Relaxed structures: TiTaNiAu

In TiTaNiAu, every Ta atom was replaced by Mo or Hf. Each began in the structure of TiTaNiAu, and the atoms and the lattice relaxed within its symmetry.

TiTaNiAu (P4mm), relaxed in optB88-vdW (VASP):
{"group": "P4mm", "cell": {"a": 3.213, "c": 6.074}, "sites": [["Au", "1b", 0.5, 0.5, 0.7515], ["Ni", "1a", 0, 0, 0.4907], ["Ta", "1b", 0.5, 0.5, 0.2831], ["Ti", "1a", 0, 0, 0.9995]]}

TiTaNiAu (P4mm), relaxed in r2SCAN-L (VASP):
{"group": "P4mm", "cell": {"a": 3.203, "c": 6.094}, "sites": [["Au", "1b", 0.5, 0.5, 0.7502], ["Ni", "1a", 0, 0, 0.4921], ["Ta", "1b", 0.5, 0.5, 0.2835], ["Ti", "1a", 0, 0, 0.999]]}

TiTaNiAu (P4mm), relaxed in LAK (VASP):
{"group": "P4mm", "cell": {"a": 3.229, "c": 6.179}, "sites": [["Au", "1b", 0.5, 0.5, 0.751], ["Ni", "1a", 0, 0, 0.4927], ["Ta", "1b", 0.5, 0.5, 0.2833], ["Ti", "1a", 0, 0, 0.9976]]}

TiTaNiAu (P4mm), relaxed in LDA (SIESTA):
{"group": "P4mm", "cell": {"a": 3.132, "c": 5.976}, "sites": [["Au", "1b", 0.5, 0.5, 0.7489], ["Ni", "1a", 0, 0, 0.4928], ["Ta", "1b", 0.5, 0.5, 0.2835], ["Ti", "1a", 0, 0, 0.9994]]}

TiMoNiAu (P4mm), relaxed in PBEsol (our DFT code):
{"group": "P4mm", "cell": {"a": 3.169, "c": 5.8}, "sites": [["Au", "1b", 0.5, 0.5, 0.749], ["Mo", "1b", 0.5, 0.5, 0.2795], ["Ni", "1a", 0, 0, 0.4861], ["Ti", "1a", 0, 0, 0.0102]]}

TiMoNiAu (P4mm), relaxed in optB88-vdW (VASP):
{"group": "P4mm", "cell": {"a": 3.209, "c": 5.871}, "sites": [["Au", "1b", 0.5, 0.5, 0.7505], ["Mo", "1b", 0.5, 0.5, 0.278], ["Ni", "1a", 0, 0, 0.4829], ["Ti", "1a", 0, 0, 0.0133]]}

TiMoNiAu (P4mm), relaxed in r2SCAN-L (VASP):
{"group": "P4mm", "cell": {"a": 3.2, "c": 5.89}, "sites": [["Au", "1b", 0.5, 0.5, 0.7496], ["Mo", "1b", 0.5, 0.5, 0.2788], ["Ni", "1a", 0, 0, 0.4838], ["Ti", "1a", 0, 0, 0.0124]]}

TiMoNiAu (P4mm), relaxed in LAK (VASP):
{"group": "P4mm", "cell": {"a": 3.23, "c": 5.963}, "sites": [["Au", "1b", 0.5, 0.5, 0.7515], ["Mo", "1b", 0.5, 0.5, 0.2792], ["Ni", "1a", 0, 0, 0.4831], ["Ti", "1a", 0, 0, 0.0109]]}

TiMoNiAu (P4mm), relaxed in LDA (SIESTA):
{"group": "P4mm", "cell": {"a": 3.133, "c": 5.775}, "sites": [["Au", "1b", 0.5, 0.5, 0.7482], ["Mo", "1b", 0.5, 0.5, 0.2798], ["Ni", "1a", 0, 0, 0.4859], ["Ti", "1a", 0, 0, 0.0108]]}

TiHfNiAu (P4mm), relaxed in PBEsol (our DFT code):
{"group": "P4mm", "cell": {"a": 3.248, "c": 6.051}, "sites": [["Au", "1b", 0.5, 0.5, 0.7523], ["Hf", "1b", 0.5, 0.5, 0.2851], ["Ni", "1a", 0, 0, 0.5026], ["Ti", "1a", 0, 0, 0.9848]]}

TiHfNiAu (P4mm), relaxed in optB88-vdW (VASP):
{"group": "P4mm", "cell": {"a": 3.285, "c": 6.127}, "sites": [["Au", "1b", 0.5, 0.5, 0.7541], ["Hf", "1b", 0.5, 0.5, 0.2856], ["Ni", "1a", 0, 0, 0.4975], ["Ti", "1a", 0, 0, 0.9875]]}

TiHfNiAu (P4mm), relaxed in r2SCAN-L (VASP):
{"group": "P4mm", "cell": {"a": 3.28, "c": 6.14}, "sites": [["Au", "1b", 0.5, 0.5, 0.7524], ["Hf", "1b", 0.5, 0.5, 0.2861], ["Ni", "1a", 0, 0, 0.4996], ["Ti", "1a", 0, 0, 0.9866]]}

TiHfNiAu (P4mm), relaxed in LAK (VASP):
{"group": "P4mm", "cell": {"a": 3.317, "c": 6.202}, "sites": [["Au", "1b", 0.5, 0.5, 0.753], ["Hf", "1b", 0.5, 0.5, 0.2854], ["Ni", "1a", 0, 0, 0.5015], ["Ti", "1a", 0, 0, 0.9848]]}

TiHfNiAu (P4mm), relaxed in LDA (SIESTA):
{"group": "P4mm", "cell": {"a": 3.192, "c": 6.009}, "sites": [["Au", "1b", 0.5, 0.5, 0.7506], ["Hf", "1b", 0.5, 0.5, 0.2853], ["Ni", "1a", 0, 0, 0.5002], ["Ti", "1a", 0, 0, 0.9886]]}

TiHfNiAu (P4mm), held on the lattice of TiTaNiAu, relaxed in r2SCAN (our DFT code):
{"group": "P4mm", "cell": {"a": 3.192, "c": 6.057}, "sites": [["Au", "1b", 0.5, 0.5, 0.7508], ["Hf", "1b", 0.5, 0.5, 0.2847], ["Ni", "1a", 0, 0, 0.5025], ["Ti", "1a", 0, 0, 0.9866]]}

TiHfNiAu (P4mm), held on the lattice of TiTaNiAu, relaxed in PBEsol (our DFT code):
{"group": "P4mm", "cell": {"a": 3.18, "c": 5.99}, "sites": [["Au", "1b", 0.5, 0.5, 0.7513], ["Hf", "1b", 0.5, 0.5, 0.2833], ["Ni", "1a", 0, 0, 0.5033], ["Ti", "1a", 0, 0, 0.9868]]}

TiHfNiAu (P4mm), held on the lattice of TiTaNiAu, relaxed in optB88-vdW (VASP):
{"group": "P4mm", "cell": {"a": 3.213, "c": 6.074}, "sites": [["Au", "1b", 0.5, 0.5, 0.7525], ["Hf", "1b", 0.5, 0.5, 0.2839], ["Ni", "1a", 0, 0, 0.4993], ["Ti", "1a", 0, 0, 0.989]]}

TiHfNiAu (P4mm), held on the lattice of TiTaNiAu, relaxed in r2SCAN-L (VASP):
{"group": "P4mm", "cell": {"a": 3.203, "c": 6.093}, "sites": [["Au", "1b", 0.5, 0.5, 0.7509], ["Hf", "1b", 0.5, 0.5, 0.2845], ["Ni", "1a", 0, 0, 0.5012], ["Ti", "1a", 0, 0, 0.9881]]}

TiHfNiAu (P4mm), held on the lattice of TiTaNiAu, relaxed in LAK (VASP):
{"group": "P4mm", "cell": {"a": 3.229, "c": 6.18}, "sites": [["Au", "1b", 0.5, 0.5, 0.7512], ["Hf", "1b", 0.5, 0.5, 0.2843], ["Ni", "1a", 0, 0, 0.5022], ["Ti", "1a", 0, 0, 0.987]]}

TiHfNiAu (P4mm), held on the lattice of TiTaNiAu, relaxed in LDA (SIESTA):
{"group": "P4mm", "cell": {"a": 3.133, "c": 5.976}, "sites": [["Au", "1b", 0.5, 0.5, 0.7498], ["Hf", "1b", 0.5, 0.5, 0.2839], ["Ni", "1a", 0, 0, 0.5007], ["Ti", "1a", 0, 0, 0.9904]]}
